Relaxed structures: SnSi4C5

In SnSi4C5, every Sn atom was replaced by Ti, Ge or Pb. Each began in the structure of SnSi4C5, and the atoms and the lattice relaxed within its symmetry.

SnSi4C5 (P3m1), relaxed in r2SCAN (our DFT code):
{"group": "P3m1", "cell": {"a": 3.175, "c": 13.077}, "sites": [["C", "1a", 0, 0, 0.5491], ["C", "1a", 0, 0, 0.9296], ["C", "1b", "1/3", "2/3", 0.1684], ["C", "1b", "1/3", "2/3", 0.7413], ["C", "1c", "2/3", "1/3", 0.3579], ["Si", "1a", 0, 0, 0.4049], ["Si", "1a", 0, 0, 0.7884], ["Si", "1b", "1/3", "2/3", 0.5967], ["Si", "1c", "2/3", "1/3", 0.2134], ["Sn", "1b", "1/3", "2/3", 0.0002]]}

SnSi4C5 (P3m1), relaxed in LDA (VASP):
{"group": "P3m1", "cell": {"a": 3.158, "c": 13.01}, "sites": [["C", "1a", 0, 0, 0.5492], ["C", "1a", 0, 0, 0.93], ["C", "1b", "1/3", "2/3", 0.168], ["C", "1b", "1/3", "2/3", 0.7415], ["C", "1c", "2/3", "1/3", 0.3578], ["Si", "1a", 0, 0, 0.4047], ["Si", "1a", 0, 0, 0.7884], ["Si", "1b", "1/3", "2/3", 0.5967], ["Si", "1c", "2/3", "1/3", 0.2131], ["Sn", "1b", "1/3", "2/3", 0.0006]]}

TiSi4C5 (P3m1), relaxed in r2SCAN (our DFT code):
{"group": "P3m1", "cell": {"a": 3.125, "c": 12.856}, "sites": [["C", "1a", 0, 0, 0.5501], ["C", "1a", 0, 0, 0.9383], ["C", "1b", "1/3", "2/3", 0.1611], ["C", "1b", "1/3", "2/3", 0.746], ["C", "1c", "2/3", "1/3", 0.3552], ["Si", "1a", 0, 0, 0.4023], ["Si", "1a", 0, 0, 0.7938], ["Si", "1b", "1/3", "2/3", 0.5977], ["Si", "1c", "2/3", "1/3", 0.2065], ["Ti", "1b", "1/3", "2/3", 0.9992]]}

TiSi4C5 (P3m1), relaxed in PBEsol (our DFT code):
{"group": "P3m1", "cell": {"a": 3.122, "c": 12.833}, "sites": [["C", "1a", 0, 0, 0.5501], ["C", "1a", 0, 0, 0.9389], ["C", "1b", "1/3", "2/3", 0.1607], ["C", "1b", "1/3", "2/3", 0.7462], ["C", "1c", "2/3", "1/3", 0.3549], ["Si", "1a", 0, 0, 0.402], ["Si", "1a", 0, 0, 0.794], ["Si", "1b", "1/3", "2/3", 0.5977], ["Si", "1c", "2/3", "1/3", 0.206], ["Ti", "1b", "1/3", "2/3", 0.9994]]}

TiSi4C5 (P3m1), relaxed in LDA (VASP):
{"group": "P3m1", "cell": {"a": 3.108, "c": 12.77}, "sites": [["C", "1a", 0, 0, 0.5501], ["C", "1a", 0, 0, 0.9393], ["C", "1b", "1/3", "2/3", 0.1604], ["C", "1b", "1/3", "2/3", 0.7464], ["C", "1c", "2/3", "1/3", 0.3547], ["Si", "1a", 0, 0, 0.4018], ["Si", "1a", 0, 0, 0.7944], ["Si", "1b", "1/3", "2/3", 0.5978], ["Si", "1c", "2/3", "1/3", 0.2056], ["Ti", "1b", "1/3", "2/3", 0.9995]]}

GeSi4C5 (P3m1), relaxed in r2SCAN (our DFT code):
{"group": "P3m1", "cell": {"a": 3.107, "c": 12.729}, "sites": [["C", "1a", 0, 0, 0.5496], ["C", "1a", 0, 0, 0.9444], ["C", "1b", "1/3", "2/3", 0.1559], ["C", "1b", "1/3", "2/3", 0.7476], ["C", "1c", "2/3", "1/3", 0.3524], ["Ge", "1b", "1/3", "2/3", 0.9998], ["Si", "1a", 0, 0, 0.4012], ["Si", "1a", 0, 0, 0.7965], ["Si", "1b", "1/3", "2/3", 0.5988], ["Si", "1c", "2/3", "1/3", 0.2038]]}

GeSi4C5 (P3m1), relaxed in LDA (VASP):
{"group": "P3m1", "cell": {"a": 3.093, "c": 12.673}, "sites": [["C", "1a", 0, 0, 0.5496], ["C", "1a", 0, 0, 0.9447], ["C", "1b", "1/3", "2/3", 0.1556], ["C", "1b", "1/3", "2/3", 0.7477], ["C", "1c", "2/3", "1/3", 0.3523], ["Ge", "1b", "1/3", "2/3", 0], ["Si", "1a", 0, 0, 0.4011], ["Si", "1a", 0, 0, 0.7966], ["Si", "1b", "1/3", "2/3", 0.5988], ["Si", "1c", "2/3", "1/3", 0.2037]]}

PbSi4C5 (P3m1), relaxed in r2SCAN (our DFT code):
{"group": "P3m1", "cell": {"a": 3.196, "c": 13.273}, "sites": [["C", "1a", 0, 0, 0.5486], ["C", "1a", 0, 0, 0.9219], ["C", "1b", "1/3", "2/3", 0.1754], ["C", "1b", "1/3", "2/3", 0.7377], ["C", "1c", "2/3", "1/3", 0.3604], ["Pb", "1b", "1/3", "2/3", 0.0018], ["Si", "1a", 0, 0, 0.4067], ["Si", "1a", 0, 0, 0.784], ["Si", "1b", "1/3", "2/3", 0.5955], ["Si", "1c", "2/3", "1/3", 0.218]]}

PbSi4C5 (P3m1), relaxed in LDA (VASP):
{"group": "P3m1", "cell": {"a": 3.179, "c": 13.195}, "sites": [["C", "1a", 0, 0, 0.5487], ["C", "1a", 0, 0, 0.9225], ["C", "1b", "1/3", "2/3", 0.1747], ["C", "1b", "1/3", "2/3", 0.7381], ["C", "1c", "2/3", "1/3", 0.3602], ["Pb", "1b", "1/3", "2/3", 0.0023], ["Si", "1a", 0, 0, 0.4064], ["Si", "1a", 0, 0, 0.7841], ["Si", "1b", "1/3", "2/3", 0.5955], ["Si", "1c", "2/3", "1/3", 0.2175]]}

GeSi4C5 (P3m1), held on the lattice of SnSi4C5, relaxed in r2SCAN (our DFT code):
{"group": "P3m1", "cell": {"a": 3.175, "c": 13.077}, "sites": [["C", "1a", 0, 0, 0.5495], ["C", "1a", 0, 0, 0.9443], ["C", "1b", "1/3", "2/3", 0.156], ["C", "1b", "1/3", "2/3", 0.7476], ["C", "1c", "2/3", "1/3", 0.3523], ["Ge", "1b", "1/3", "2/3", 0.9995], ["Si", "1a", 0, 0, 0.4013], ["Si", "1a", 0, 0, 0.7966], ["Si", "1b", "1/3", "2/3", 0.5989], ["Si", "1c", "2/3", "1/3", 0.204]]}

GeSi4C5 (P3m1), held on the lattice of SnSi4C5, relaxed in LDA (VASP):
{"group": "P3m1", "cell": {"a": 3.158, "c": 13.01}, "sites": [["C", "1a", 0, 0, 0.5495], ["C", "1a", 0, 0, 0.9446], ["C", "1b", "1/3", "2/3", 0.1557], ["C", "1b", "1/3", "2/3", 0.7477], ["C", "1c", "2/3", "1/3", 0.3522], ["Ge", "1b", "1/3", "2/3", 0.9997], ["Si", "1a", 0, 0, 0.4012], ["Si", "1a", 0, 0, 0.7968], ["Si", "1b", "1/3", "2/3", 0.5989], ["Si", "1c", "2/3", "1/3", 0.2038]]}
